Computed properties of Sb8SeSTe10 (P-1)

This crystal was derived from Sb4SeTe5 (C2/m; itself made from Sb2Te3 by substitution) by replacing 50% of the Se by S in an ordered pattern.

PBE+D3(BJ): plane-wave DFT (GPAW), gave the structure
PET-OMAD-S+D3(BJ): machine-learned potential, relaxed for itself
revPBE+D3(BJ): plane-wave DFT (VASP), relaxed for itself

Computing times, on virtual CPUs of a shared server
Method | k-points | One run
PBE+D3(BJ) (GPAW) | 3×3×2 | 6.4 min on 8 CPUs
revPBE+D3(BJ) (VASP) | 3×3×2 | not given
SCAN (VASP) | 3×3×2 | not given
HSE06 (VASP) | 2×2×1 | not given
PET-OMAD-S+D3(BJ) | n/a | under 1 s on 1 CPU
One run is the wall time to compute the 20-atom cell from scratch, at fixed geometry with those k-points, plus any analysis of its bands, orbitals and charges, which differs between methods.

The formation energy's elemental references include the S8 molecule.

The crystal is triclinic (P-1). Its primitive cell in POSCAR format:
Sb8SeSTe10
1.0
-1.7461 -7.1948 3.9351
-0.0088 7.2102 4.2937
-9.356 0.0059 -4.1252
S Se Sb Te
1 1 8 10
Direct
0 0.5 0
0.5 0 0
0.2944 0.6095 0.8205
0.8013 0.1161 0.8196
0.1925 0.401 0.188
0.6952 0.9004 0.1927
0.3048 0.0996 0.8073
0.8075 0.599 0.812
0.1987 0.8839 0.1804
0.7056 0.3905 0.1795
0.3936 0.7875 0.3688
0.8949 0.2893 0.3682
0.608 0.7194 0.6524
0.1071 0.218 0.6451
0 0 0
0.5 0.5 0
0.8929 0.782 0.3549
0.392 0.2806 0.3476
0.1051 0.7107 0.6318
0.6064 0.2125 0.6312

At 0 K, PET-OMAD-S+D3(BJ) finds no imaginary vibration in a supercell of 80 atoms.

Formation energy (eV/atom): PBE+D3(BJ) gives −0.148, PET-OMAD-S+D3(BJ) gives −0.148, revPBE+D3(BJ) gives −0.154
Volume per atom (Å³): PBE+D3(BJ) gives 30.34, PET-OMAD-S+D3(BJ) gives 28.60, revPBE+D3(BJ) gives 29.64
Bulk modulus (GPa): PET-OMAD-S+D3(BJ) gives 49

It has no band gap in PBE+D3(BJ).